Computed properties of Sn4S4SeTe3 (Pm)

Sn4S4SeTe3 was derived from Mo4S4SeTe3 (Pm; itself made from MoS2 by substitution) by replacing Mo by Sn.

How was it computed?
We optimised the atoms and lattice with plane-wave r2SCAN+D3(BJ) in VASP, keeping the symmetry. For comparison we relaxed it with PBE+D3(BJ) (VASP).

Computing times, on virtual CPUs of a shared server
Method | k-points | Work | Runs | Total CPU time
r2SCAN+D3(BJ) (VASP) | 5×9×2 | 5 cells of 12 atoms, relaxed | 46 | 4.3 h
PBE+D3(BJ) (VASP) | 5×9×2 | 5 cells of 12 atoms, relaxed | 40 | 2.4 h
This crystal was computed as one of a series. A total includes any relaxation, mostly from another method's geometry, and further runs for band edges, spin states, other properties or references, whose cells and meshes can differ.

The cell's proportions changed by 35% as it relaxed. The formation energy's elemental references include the S8 molecule. The density of states is a broadened average over interpolated bands, and can be 20% or more from the value at the Fermi level itself.

Where are the atoms?
Monoclinic, Pm (No. 6), with a = 6.694 Å, b = 4.097 Å, c = 12.469 Å, β = 90.4°
S 1b (0.843, 1/2, 0.1308), 1a (0.654, 0, 0.8742), 1a (0.409, 0, 0.4058), 1b (0.102, 1/2, 0.5903)
Se 1b (0.153, 1/2, 0.8767)
Sn 1b (0.803, 1/2, 0.7630), 1a (0.703, 0, 0.2427), 1a (0.322, 0, 0.7597), 1b (0.169, 1/2, 0.2448)
Te 1b (0.890, 1/2, 0.4423), 1a (0.609, 0, 0.5591), 1a (0.343, 0, 0.1107)

What does the calculation predict?
Property | r2SCAN+D3(BJ) | PBE+D3(BJ)
Formation energy (eV/atom) | −0.179 | −0.197
Volume per atom (Å³) | 28.50 | 27.23
Density of states within 0.4 eV of E_F (states/eV per atom) | 0.24 | 0.31

It has no band gap in r2SCAN+D3(BJ), and the states at the Fermi level are mainly Te p and S p.